Crystal record: NaBeSb (P4/nmm)

NaBeSb was modelled from NaBeAs (P4/nmm) by replacing As by Sb.

How was it computed?
Structure relaxed by r2SCAN in the program VASP. Relaxed separately: the hybrid HSE06 (VASP).

Computing times, on virtual CPUs of a shared AMD EPYC server
Method | k-points | One run
r2SCAN (VASP) | 7×7×4 | not given
r2SCAN+D3(BJ) (GPAW) | 7×7×4 | 3.2 min on 2 CPUs
HSE06 (VASP) | 4×4×3 | not given
r2SCANh (VASP) | 4×4×3 | not given
One run is the wall time to compute the 6-atom cell from scratch, at fixed geometry with those k-points, plus any analysis of its bands, orbitals and charges, which differs between methods. Semilocal runs correct the energies, forces and stresses of HSE06 (VASP) and r2SCANh (VASP) for a coarse k-mesh, and a single run's time leaves them out.

Spin-orbit coupling is left out of the properties listed below, though the crystal holds Sb. For the thermal conductivity, force constants were fitted to randomly displaced supercells, with k-meshes of their own, for the phonons' Boltzmann equation with three-phonon, four-phonon and isotope scattering. The crystal is perfect, ordered and at its 0 K volume, and conduction and scattering by electrons are left out. With r2SCAN or PBEsol, half of about 90 measured crystals came within a fifth and nine in ten within a factor of 2, not counting the softest and most anharmonic, for which no value is given. Where no program gave Born charges under r2SCAN, PBEsol's were used, which in eleven tests changed a value by up to 4%. A learned potential lacks long-range dipole forces, and is typically 10 to 25% from DFT. The HSE06 k-mesh is coarse, which can put its gap about 0.05 eV off.

Where are the atoms?
{"space_group": "P4/nmm (No. 129, origin choice 1)", "abc_angstrom": [4.208, 4.208, 7.237], "angles": [90, 90, 90], "sites": [["Be", "2a", 0, 0, 0], ["Na", "2c", 0.5, 0, 0.3446], ["Sb", "2c", 0, 0.5, 0.2034]]}

What does the calculation predict?
Method | Band gap (eV) | Formation energy (eV/atom) | Volume per atom (Å³) | Mean lattice thermal conductivity at 300 K (W/(m K))
r2SCAN | 0.68 | −0.257 | 21.36 | 4.41
HSE06 | 1.04 | −0.227 | 21.22 | n/a

In r2SCAN the gap is direct; the valence edge is mainly Sb p; the conduction edge is mainly Be s. mBEEF in the program VASP has no result, as its relaxation didn't settle in 14 steps.

What has been measured?
A sample of this composition has been made, with a cell that fits P63/mmc (Tiburtius et al., 1977).

What is known of its stability?
At 0 K, PBEsol in the program VASP finds a vibration that is very soft or unstable, though HSE06 finds no imaginary vibration at the zone centre.